Trigonal Mg2Cd2Zn3Te7 from first principles

This crystal was modelled from Mg2Cd2Zn3O7 (R3m; itself made from ZnO by substitution) by replacing O by Te.

VASP relaxed the cell in PBE, with PBE PAW potentials (Mg, Zn, Cd, Te), a 520 eV cutoff, Gaussian smearing of 0.02 eV. That geometry also served for LAK (VASP). A copy was also relaxed with the machine-learned potential SevenNet-0+D3(BJ).

Computing times, on virtual CPUs of a shared server
Method | k-points | One run
PBE (VASP) | 6×6×6 | 3.8 min on 8 CPUs
LAK (VASP) | 6×6×6 | 32 min on 16 CPUs
SevenNet-0+D3(BJ) | n/a | under 1 s on 1 CPU
One run is the wall time to compute the 14-atom cell from scratch, at fixed geometry with those k-points, plus any analysis of its bands, orbitals and charges, which differs between methods.

Spin-orbit coupling is left out of the properties listed below, though the crystal holds Te.

data_Mg2Cd2Zn3Te7
_symmetry_space_group_name_H-M 'R3m'
_symmetry_Int_Tables_number 160
_cell_length_a 4.521
_cell_length_b 4.521
_cell_length_c 77.947
_cell_angle_alpha 90
_cell_angle_beta 90
_cell_angle_gamma 120
loop_
_atom_site_label
_atom_site_fract_x
_atom_site_fract_y
_atom_site_fract_z
Te1 0 0 0.6787
Te2 0 0 0.3941
Te3 0 0 0.1058
Te4 0 0 0.8229
Te5 0 0 0.5344
Te6 0 0 0.2516
Te7 0 0 0.9631
Mg1 0 0 0.9993
Mg2 0 0 0.7148
Zn1 0 0 0.4286
Zn2 0 0 0.8573
Zn3 0 0 0.2859
Cd1 0 0 0.1424
Cd2 0 0 0.5711

Band gap (eV): PBE gives 0.81, LAK gives 1.48
Formation energy (eV/atom): PBE gives −0.563, SevenNet-0+D3(BJ) gives −0.497
Volume per atom (Å³): PBE gives 32.86, SevenNet-0+D3(BJ) gives 31.31
Bulk modulus (GPa): SevenNet-0+D3(BJ) gives 43

In PBE the gap is direct; the valence edge is mainly Te p; the conduction edge is mainly Zn s and Te s.

At 0 K, SevenNet-0+D3(BJ) finds no imaginary vibration in a supercell of 56 atoms.